KRb2P (Fm-3m)

This crystal was built from KNa2P (Fm-3m) by replacing Na by Rb.

How was it computed?
Structure relaxed by PBEsol in the program VASP. Relaxed separately: the hybrid HSE06 (VASP), the machine-learned potential PET-OMat-S+D3(BJ) and r2SCAN (GPAW).

Computing times, on virtual CPUs of a shared AMD EPYC server
Method | k-points | One run
PBEsol (VASP) | 7×7×7 | not given
r2SCAN (GPAW) | 7×7×7 | 1.9 min on 2 CPUs
MN15 (VASP) | 4×4×4 | not given
HSE06 (VASP) | 4×4×4 | not given
RPA@r2SCAN (VASP) | n/a | not given
PET-OMat-S+D3(BJ) | n/a | under 1 s on 1 CPU
One run is the wall time to compute the 4-atom cell from scratch, at fixed geometry with those k-points, plus any analysis of its bands, orbitals and charges, which differs between methods. Semilocal runs correct the energies, forces and stresses of MN15 (VASP) and HSE06 (VASP) for a coarse k-mesh, and a single run's time leaves them out. The RPA's time for a cell covers about twenty starts of its program, on the primitive cell and several k-meshes, which count as one run.

A machine-learned potential finds that this structure, once disturbed, distorts and gains at least 90 meV per atom. The formation energy's elemental references include orthorhombic P. The HSE06 k-mesh is coarse, which can put its gap about 0.05 eV off.

Where are the atoms?
Cubic, Fm-3m (No. 225), with a = 8.156 Å
Rb 8c (1/4, 1/4, 1/4)
P 4b (0, 0, 1/2)
K 4a (0, 0, 0)

What does the calculation predict?
Property | PBEsol | HSE06 | PET-OMat-S+D3(BJ) | r2SCAN
Band gap (eV) | 0.47 | 1.06 | n/a | 0.97
Formation energy (eV/atom) | −0.106 | −0.096 | −0.152 | −0.235
Volume per atom (Å³) | 33.91 | 35.29 | 33.68 | 34.63
Bulk modulus (GPa) | 15 | n/a | 15 | 16
Harmonic-mean electron mass (m_e) | 0.141 | 0.170 | n/a | n/a
Harmonic-mean hole mass (m_e) | 1.05 | 1.16 | n/a | n/a
Shear modulus (GPa) | 5 | n/a | 6 | 6
Highest TO phonon at Γ (cm⁻¹) | 124 | n/a | 132 | 129

In PBEsol the gap is indirect; the valence edge is mainly P p; the conduction edge is mainly P s, Rb s and K s. MN15 typically makes a semiconductor's gap 1.1 eV too wide. The hybrid MN15 in the program VASP disagrees on the band gap, giving 1.88 eV.

What is known of its stability?
At 0 K, PBEsol finds no imaginary vibration at the zone centre, though PET-OMat-S+D3(BJ) finds it unstable, with imaginary vibration in a supercell of 32 atoms (down to 37i cm⁻¹). The RPA's numerical error is about 5 meV per atom in a crystal with a clear gap and 15 in one without, or at times three times that, so it doesn't resolve smaller differences. In RPA@r2SCAN (VASP), at the PBEsol geometry and so with some strain energy, this crystal's formation energy from the elements is −0.224 eV/atom.